Relaxed structures: Ti

Films of Ti with (11-20) faces were cut to different thicknesses. Each has the bulk's composition, and bare surfaces. The in-plane lattice was held at the bulk's, and all atoms relaxed.

The (11-20) surface of Ti (R-3m), 4.3 Å film, relaxed in r2SCAN:
9
Lattice="7.2235 0.0007 0 -1.186 4.928 0 0 0 15.8924" pbc="T T F"
Ti 2.166 1.127 6.581
Ti -0.593 2.464 6.594
Ti 3.871 3.802 6.581
Ti 0 0 7.946
Ti 4.545 1.121 7.946
Ti 1.492 3.807 7.946
Ti 2.166 1.127 9.312
Ti -0.593 2.464 9.298
Ti 3.871 3.802 9.312

The (11-20) surface of Ti (R-3m), 4.3 Å film, relaxed in PBEsol:
9
Lattice="7.1373 0.0001 0 -1.1722 4.8706 0 0 0 15.8924" pbc="T T F"
Ti 2.128 1.068 6.592
Ti -0.586 2.435 6.603
Ti 3.837 3.803 6.592
Ti 0 0 7.946
Ti 4.453 1.188 7.946
Ti 1.512 3.682 7.946
Ti 2.128 1.068 9.301
Ti -0.586 2.435 9.289
Ti 3.837 3.803 9.301

The (11-20) surface of Ti (R-3m), 5.8 Å film, relaxed in r2SCAN:
12
Lattice="7.2235 0.0007 0 -1.186 4.928 0 0 0 17.3387" pbc="T T F"
Ti 2.19 1.178 6.596
Ti -0.593 2.464 6.638
Ti 3.848 3.75 6.596
Ti 0 0 7.926
Ti 4.583 1.06 8.029
Ti 1.454 3.869 8.029
Ti 2.047 1.405 9.31
Ti 3.99 3.524 9.31
Ti -0.593 2.464 9.413
Ti 0 0 10.7
Ti 4.441 1.286 10.743
Ti 1.597 3.642 10.743

The (11-20) surface of Ti (R-3m), 5.8 Å film, relaxed in PBEsol:
12
Lattice="7.1373 0.0001 0 -1.1722 4.8706 0 0 0 17.3387" pbc="T T F"
Ti 2.151 1.175 6.623
Ti 3.814 3.696 6.623
Ti -0.586 2.435 6.663
Ti 0 0 7.924
Ti 4.528 1.061 8.03
Ti 1.437 3.81 8.03
Ti 2.023 1.374 9.309
Ti 3.942 3.496 9.309
Ti -0.586 2.435 9.415
Ti 0 0 10.676
Ti 4.4 1.261 10.716
Ti 1.565 3.61 10.716

The (11-20) surface of Ti (R-3m), 7.2 Å film, relaxed in r2SCAN:
15
Lattice="7.2235 0.0007 0 -1.186 4.928 0 0 0 18.7849" pbc="T T F"
Ti 2.176 1.154 6.579
Ti -0.593 2.464 6.584
Ti 3.861 3.775 6.579
Ti 0 0 7.937
Ti 4.565 1.091 7.986
Ti 1.473 3.837 7.986
Ti 2.069 1.323 9.392
Ti -0.593 2.464 9.392
Ti 3.969 3.605 9.392
Ti 0 0 10.848
Ti 4.565 1.091 10.799
Ti 1.473 3.837 10.799
Ti 2.176 1.154 12.206
Ti -0.593 2.464 12.2
Ti 3.861 3.775 12.206

The (11-20) surface of Ti (R-3m), 7.2 Å film, relaxed in PBEsol:
15
Lattice="7.1373 0.0001 0 -1.1722 4.8706 0 0 0 18.7849" pbc="T T F"
Ti 2.138 1.146 6.612
Ti -0.586 2.435 6.612
Ti 3.827 3.725 6.612
Ti 0 0 7.934
Ti 4.506 1.099 7.998
Ti 1.459 3.772 7.998
Ti 2.046 1.29 9.392
Ti -0.586 2.435 9.392
Ti 3.919 3.581 9.392
Ti 4.506 1.099 10.787
Ti 1.459 3.772 10.787
Ti 0 0 10.851
Ti 2.138 1.146 12.173
Ti -0.586 2.435 12.172
Ti 3.827 3.725 12.173
